Be2Al3GaO8 (Pm)

Be2Al3GaO8 was built from BeGa2O4 (P21/m) by replacing 75% of the Ga by Al in an ordered pattern.

Method
We optimised the atoms and lattice with plane-wave PBE, keeping the symmetry. We then ran the hybrid HSE06+D4 on the result. For comparison we relaxed it with the machine-learned potential MACE-MPA-0.

Computing times, on virtual CPUs of a shared Intel Xeon (Granite Rapids) server
Method | k-points | One run
PBE | 4×9×4 | 1.8 min on 1 CPU
HSE06+D4 | 2×5×2 | 1.8 min on 1 CPU
MACE-MPA-0 | n/a | under 1 s on 1 CPU
One run is the wall time to compute the 14-atom cell from scratch, at fixed geometry with those k-points, plus any analysis of its bands, orbitals and charges, which differs between methods.

Structure
data_Be2Al3GaO8
_symmetry_space_group_name_H-M 'Pm'
_symmetry_Int_Tables_number 6
_cell_length_a 7.629
_cell_length_b 2.976
_cell_length_c 7.641
_cell_angle_alpha 90
_cell_angle_beta 118.92
_cell_angle_gamma 90
loop_
_atom_site_label
_atom_site_fract_x
_atom_site_fract_y
_atom_site_fract_z
Be1 0.8244 0.5 0.2285
Be2 0.1747 0 0.7645
O1 0.6847 0.5 0.3427
O2 0.3256 0 0.6639
O3 0.2914 0.5 0.33
O4 0.6629 0.5 0.979
O5 0.0525 0.5 0.7136
O6 0.7082 0 0.6808
O7 0.3294 0 0.009
O8 0.9462 0 0.2797
Al1 0.7923 0.5 0.6065
Ga1 0.4147 0.5 0.1655
Al2 0.2073 0 0.3999
Al3 0.5857 0 0.8363

Properties
Property | PBE | HSE06+D4 | MACE-MPA-0
Band gap (eV) | 3.77 | 5.54 | n/a
Formation energy (eV/atom) | −2.668 | n/a | −2.853
Volume per atom (Å³) | 10.84 | n/a | 10.88
Bulk modulus (GPa) | 153 | n/a | 152

In PBE the gap is indirect; the valence edge is mainly O p; the conduction edge is mainly O s, Al s and Ga s.

Stability
At 0 K, PBE finds no imaginary vibration at the zone centre. Its PBE energy of mixing from BeGa2O4 and BeAl2O4 in the P21/m structure is +6 meV/atom.